Pt3PdGeSi3 (Pm)

The starting structure is that of PtSi (Pnma), with 1/4 of the Pt replaced by Pd and 1/4 of the Si replaced by Ge in one ordered arrangement.

Method
Structure relaxed by PBEsol in the program VASP. Relaxed separately: the machine-learned potential PET-OMat-S.

Computing times, on virtual CPUs of a shared Intel Xeon (Granite Rapids) server
Method | k-points | One run
PBEsol (VASP) | 7×11×7 | not given
r2SCAN (our DFT code) | 7×11×7 | 5.7 min on 1 CPU
PET-OMat-S | n/a | under 1 s on 1 CPU
One run is the wall time to compute the 8-atom cell from scratch, at fixed geometry with those k-points, plus any analysis of its bands, orbitals and charges, which differs between methods.

The density of states is a broadened average over interpolated bands, and can be 20% or more from the value at the Fermi level itself.

Structure
data_Pt3PdGeSi3
_symmetry_space_group_name_H-M 'Pm'
_symmetry_Int_Tables_number 6
_cell_length_a 5.601
_cell_length_b 3.609
_cell_length_c 5.987
_cell_angle_alpha 90
_cell_angle_beta 90.15
_cell_angle_gamma 90
loop_
_atom_site_label
_atom_site_fract_x
_atom_site_fract_y
_atom_site_fract_z
Si1 0.6809 0 0.9181
Si2 0.3173 0.5 0.0839
Si3 0.1807 0 0.5847
Ge1 0.8197 0.5 0.4128
Pd1 0.4962 0 0.3071
Pt1 0.4956 0.5 0.6989
Pt2 0.0084 0 0.1846
Pt3 0.0011 0.5 0.8098

Properties
Property | Method and value
Formation energy (eV/atom) | PBEsol gives −0.658, PET-OMat-S gives −0.586
Volume per atom (Å³) | PBEsol gives 15.12, PET-OMat-S gives 15.65
Density of states at E_F (states/eV per atom) | PBEsol gives 0.25

It has no band gap in PBEsol.

Stability
At 0 K, PET-OMat-S finds a vibration that is very soft or unstable.